Relaxed structures: Cu2InMnSe4

In Cu2InMnSe4, one In atom in 4 was replaced by Mg, Zn or Ga. All runs used one cell of 32 atoms, in which the atoms and the lattice relaxed.

Cu2InMnSe4 (I-42m), spin-polarized, relaxed in PBEsol:
{"group": "I-42m", "cell": {"a": 5.659, "c": 11.228}, "sites": [["Cu", "4d", 0, 0.5, 0.25], ["In", "2b", 0, 0, 0.5], ["Mn", "2a", 0, 0, 0], ["Se", "8i", 0.2353, 0.2353, 0.8639]]}

Mg substituting for In in Cu2InMnSe4 (I-42m), 1 in 4, spin-polarized, relaxed in PBEsol:
{"group": "I-4m2", "cell": {"a": 7.987, "c": 22.344}, "sites": [["Cu", "16j", 0.2478, 0.2507, 0.376], ["In", "2a", 0, 0, 0], ["In", "2c", 0, 0.5, 0.25], ["In", "2d", 0, 0.5, 0.75], ["Mg", "2b", 0, 0, 0.5], ["Mn", "4e", 0, 0, 0.2503], ["Mn", "4f", 0, 0.5, 0.0016], ["Se", "8i", 0, 0.2339, 0.1818], ["Se", "8i", 0, 0.2347, 0.6813], ["Se", "8i", 0, 0.2637, 0.4336], ["Se", "8i", 0, 0.267, 0.9325]]}

Mg substituting for In in Cu2InMnSe4 (I-42m), 1 in 4, spin-polarized, relaxed in r2SCAN:
{"group": "I-4m2", "cell": {"a": 8.097, "c": 22.649}, "sites": [["Cu", "16j", 0.2473, 0.2509, 0.3761], ["In", "2a", 0, 0, 0], ["In", "2c", 0, 0.5, 0.25], ["In", "2d", 0, 0.5, 0.75], ["Mg", "2b", 0, 0, 0.5], ["Mn", "4e", 0, 0, 0.2505], ["Mn", "4f", 0, 0.5, 0.0023], ["Se", "8i", 0, 0.2397, 0.182], ["Se", "8i", 0, 0.2408, 0.6814], ["Se", "8i", 0, 0.2564, 0.4334], ["Se", "8i", 0, 0.2609, 0.9325]]}

Zn substituting for In in Cu2InMnSe4 (I-42m), 1 in 4, spin-polarized, relaxed in PBEsol:
{"group": "I-4m2", "cell": {"a": 7.956, "c": 22.287}, "sites": [["Cu", "16j", 0.2453, 0.2492, 0.3771], ["In", "2a", 0, 0, 0], ["In", "2c", 0, 0.5, 0.25], ["In", "2d", 0, 0.5, 0.75], ["Mn", "4e", 0, 0, 0.2487], ["Mn", "4f", 0, 0.5, 0.0026], ["Se", "8i", 0, 0.2331, 0.6817], ["Se", "8i", 0, 0.2361, 0.1803], ["Se", "8i", 0, 0.2522, 0.4369], ["Se", "8i", 0, 0.2682, 0.9327], ["Zn", "2b", 0, 0, 0.5]]}

Zn substituting for In in Cu2InMnSe4 (I-42m), 1 in 4, spin-polarized, relaxed in r2SCAN:
{"group": "I-4m2", "cell": {"a": 8.063, "c": 22.615}, "sites": [["Cu", "16j", 0.2448, 0.2491, 0.3771], ["In", "2a", 0, 0, 0], ["In", "2c", 0, 0.5, 0.25], ["In", "2d", 0, 0.5, 0.75], ["Mn", "4e", 0, 0, 0.2488], ["Mn", "4f", 0, 0.5, 0.0026], ["Se", "8i", 0, 0.239, 0.6819], ["Se", "8i", 0, 0.242, 0.1805], ["Se", "8i", 0, 0.2472, 0.4364], ["Se", "8i", 0, 0.2616, 0.9326], ["Zn", "2b", 0, 0, 0.5]]}

Ga substituting for In in Cu2InMnSe4 (I-42m), 1 in 4, spin-polarized, relaxed in PBEsol:
{"group": "I-4m2", "cell": {"a": 7.966, "c": 22.357}, "sites": [["Cu", "16j", 0.2464, 0.2474, 0.3766], ["Ga", "2b", 0, 0, 0.5], ["In", "2a", 0, 0, 0], ["In", "2c", 0, 0.5, 0.25], ["In", "2d", 0, 0.5, 0.75], ["Mn", "4e", 0, 0, 0.2475], ["Mn", "4f", 0, 0.5, 0.001], ["Se", "8i", 0, 0.2329, 0.6826], ["Se", "8i", 0, 0.2385, 0.1798], ["Se", "8i", 0, 0.2497, 0.4365], ["Se", "8i", 0, 0.2659, 0.9321]]}

Ga substituting for In in Cu2InMnSe4 (I-42m), 1 in 4, spin-polarized, relaxed in r2SCAN:
{"group": "I-4m2", "cell": {"a": 8.062, "c": 22.703}, "sites": [["Cu", "16j", 0.2461, 0.247, 0.3766], ["Ga", "2b", 0, 0, 0.5], ["In", "2a", 0, 0, 0], ["In", "2c", 0, 0.5, 0.25], ["In", "2d", 0, 0.5, 0.75], ["Mn", "4e", 0, 0, 0.2473], ["Mn", "4f", 0, 0.5, 0.0006], ["Se", "8i", 0, 0.2383, 0.6828], ["Se", "8i", 0, 0.2444, 0.4368], ["Se", "8i", 0, 0.2444, 0.1798], ["Se", "8i", 0, 0.2598, 0.9321]]}
